Relaxed structures: GeTe

Biaxial strain was applied to GeTe in the (0001) plane. Positive strain is tensile. The atoms and the rest of the lattice relaxed, so that the only stress is the imposed one.

GeTe (R3m), -0.5% biaxial strain in the (0001) plane, relaxed in r2SCAN (our DFT code):
{"group": "R3m", "cell": {"a": 4.166, "c": 11.123}, "sites": [["Ge", "3a", 0, 0, 0], ["Te", "3a", 0, 0, 0.4634]]}

GeTe (R3m), -0.5% biaxial strain in the (0001) plane, relaxed in PBEsol (our DFT code):
{"group": "R3m", "cell": {"a": 4.141, "c": 10.524}, "sites": [["Ge", "3a", 0, 0, 0.9937], ["Te", "3a", 0, 0, 0.4697]]}

GeTe (R3m), -0.5% biaxial strain in the (0001) plane, relaxed in mBEEF (VASP):
{"group": "R3m", "cell": {"a": 4.143, "c": 10.568}, "sites": [["Ge", "3a", 0, 0, 0.9936], ["Te", "3a", 0, 0, 0.4698]]}

GeTe (R3m), +0.5% biaxial strain in the (0001) plane, relaxed in r2SCAN (our DFT code):
{"group": "R3m", "cell": {"a": 4.208, "c": 10.997}, "sites": [["Ge", "3a", 0, 0, 0.9998], ["Te", "3a", 0, 0, 0.4636]]}

GeTe (R3m), +0.5% biaxial strain in the (0001) plane, relaxed in PBEsol (our DFT code):
{"group": "R3m", "cell": {"a": 4.183, "c": 10.427}, "sites": [["Ge", "3a", 0, 0, 0.0064], ["Te", "3a", 0, 0, 0.5302]]}

GeTe (R3m), +0.5% biaxial strain in the (0001) plane, relaxed in mBEEF (VASP):
{"group": "R3m", "cell": {"a": 4.185, "c": 10.482}, "sites": [["Ge", "3a", 0, 0, 0.0068], ["Te", "3a", 0, 0, 0.5298]]}

GeTe (R3m), +1% biaxial strain in the (0001) plane, relaxed in r2SCAN (our DFT code):
{"group": "R3m", "cell": {"a": 4.229, "c": 10.939}, "sites": [["Ge", "3a", 0, 0, 0.0003], ["Te", "3a", 0, 0, 0.5363]]}

GeTe (R3m), +1% biaxial strain in the (0001) plane, other dimensions held, relaxed in r2SCAN (our DFT code):
{"group": "R3m", "cell": {"a": 4.229, "c": 11.059}, "sites": [["Ge", "3a", 0, 0, 0.9995], ["Te", "3a", 0, 0, 0.5371]]}

GeTe (R3m), +1% biaxial strain in the (0001) plane, other dimensions held, relaxed in PBEsol (our DFT code):
{"group": "R3m", "cell": {"a": 4.203, "c": 10.475}, "sites": [["Ge", "3a", 0, 0, 0.9942], ["Te", "3a", 0, 0, 0.4692]]}

GeTe (R3m), +1% biaxial strain in the (0001) plane, other dimensions held, relaxed in mBEEF (VASP):
{"group": "R3m", "cell": {"a": 4.206, "c": 10.519}, "sites": [["Ge", "3a", 0, 0, 0.0068], ["Te", "3a", 0, 0, 0.5298]]}
